Crystal record: BaLa2CuS5 (I4/mcm)

BaLa2CuS5 was derived from BaLa2ZnS5 (I4/mcm) by replacing Zn by Cu.

The geometry is from r2SCAN (VASP, 520 eV cutoff) under symmetry constraints. Values from PBEsol (VASP) and the machine-learned potential PET-OMat-S follow a separate relaxation.

Computing times, on virtual CPUs of a shared Intel Xeon server
Method | k-points | One run
r2SCAN (VASP) | 5×5×5 | 13 min on 16 CPUs
PBEsol (VASP) | 5×5×5 | 7.3 min on 16 CPUs
HSE06 (VASP) | 3×3×3 | 34 min on 16 CPUs
PET-OMat-S | n/a | under 1 s on 1 CPU
One run is the wall time to compute the 18-atom cell from scratch, at fixed geometry with those k-points, plus any analysis of its bands, orbitals and charges, which differs between methods.

The formation energy's elemental references include the S8 molecule. The density of states is a broadened average over interpolated bands, and can be 20% or more from the value at the Fermi level itself.

Tetragonal, I4/mcm (No. 140), with a = 7.942 Å, c = 13.581 Å
S 4c (0, 0, 0), 16l (0.147, 0.353, 0.1364)
Cu 4b (0, 1/2, 1/4)
Ba 4a (0, 0, 1/4)
La 8h (0.338, 0.162, 0)

Formation energy (eV/atom): r2SCAN gives −2.014, PBEsol gives −1.790, PET-OMat-S gives −1.728
Volume per atom (Å³): r2SCAN gives 23.79, PBEsol gives 22.71, PET-OMat-S gives 23.98
Bulk modulus (GPa): PET-OMat-S gives 58
Density of states within 0.4 eV of E_F (states/eV per atom): r2SCAN gives 0.55, PBEsol gives 0.52

It has no band gap in r2SCAN, and the states at the Fermi level are mainly S p and Cu d.

At 0 K, PET-OMat-S finds no imaginary vibration at the zone centre.